Relaxed structures: CaMg5Se6

In CaMg5Se6, every Mg atom was replaced by Ni, Zn or Cd. Each began in the structure of CaMg5Se6, and the atoms and the lattice relaxed within its symmetry.

CaMg5Se6 (C2/m), relaxed in r2SCAN (VASP):
{"group": "C2/m", "cell": {"a": 6.797, "b": 11.781, "c": 6.793, "beta": 109.45}, "sites": [["Ca", "2a", 0, 0, 0], ["Mg", "2d", 0, 0.5, 0.5], ["Mg", "4g", 0, 0.3322, 0], ["Mg", "4h", 0, 0.1661, 0.5], ["Se", "4i", 0.2408, 0.5, 0.2605], ["Se", "8j", 0.2406, 0.3267, 0.7445]]}

CaNi5Se6 (C2/m), relaxed in PBEsol (GPAW):
{"group": "C2/m", "cell": {"a": 7.036, "b": 9.929, "c": 6.268, "beta": 113.99}, "sites": [["Ca", "2a", 0, 0, 0], ["Ni", "2d", 0, 0.5, 0.5], ["Ni", "4g", 0, 0.3106, 0], ["Ni", "4h", 0, 0.127, 0.5], ["Se", "4i", 0.2058, 0.5, 0.2715], ["Se", "8j", 0.1703, 0.3064, 0.7483]]}

CaZn5Se6 (C2/m), unstable to distortion according to a learned potential, relaxed in PBEsol (GPAW):
{"group": "C2/m", "cell": {"a": 6.617, "b": 11.439, "c": 6.607, "beta": 109.05}, "sites": [["Ca", "2a", 0, 0, 0], ["Se", "4i", 0.2478, 0, 0.7196], ["Se", "8j", 0.2158, 0.3244, 0.7476], ["Zn", "2d", 0, 0.5, 0.5], ["Zn", "4g", 0, 0.3214, 0], ["Zn", "4h", 0, 0.161, 0.5]]}

CaCd5Se6 (C2/m), relaxed in PBEsol (GPAW):
{"group": "C2/m", "cell": {"a": 6.94, "b": 12.03, "c": 6.944, "beta": 109.33}, "sites": [["Ca", "2a", 0, 0, 0], ["Cd", "2d", 0, 0.5, 0.5], ["Cd", "4g", 0, 0.3323, 0], ["Cd", "4h", 0, 0.1655, 0.5], ["Se", "4i", 0.2461, 0.5, 0.2614], ["Se", "8j", 0.2386, 0.3281, 0.7473]]}

CaCd5Se6 (C2/m), held on the lattice of CaMg5Se6, relaxed in r2SCAN (VASP):
{"group": "C2/m", "cell": {"a": 6.797, "b": 11.781, "c": 6.793, "beta": 109.45}, "sites": [["Ca", "2a", 0, 0, 0], ["Cd", "2d", 0, 0.5, 0.5], ["Cd", "4g", 0, 0.3327, 0], ["Cd", "4h", 0, 0.1653, 0.5], ["Se", "4i", 0.244, 0.5, 0.2562], ["Se", "8j", 0.2438, 0.3292, 0.7468]]}

CaCd5Se6 (C2/m), held on the lattice of CaMg5Se6, relaxed in PBEsol (GPAW):
{"group": "C2/m", "cell": {"a": 6.768, "b": 11.729, "c": 6.766, "beta": 109.46}, "sites": [["Ca", "2a", 0, 0, 0], ["Cd", "2d", 0, 0.5, 0.5], ["Cd", "4g", 0, 0.3323, 0], ["Cd", "4h", 0, 0.1645, 0.5], ["Se", "4i", 0.2429, 0.5, 0.257], ["Se", "8j", 0.2422, 0.3284, 0.746]]}
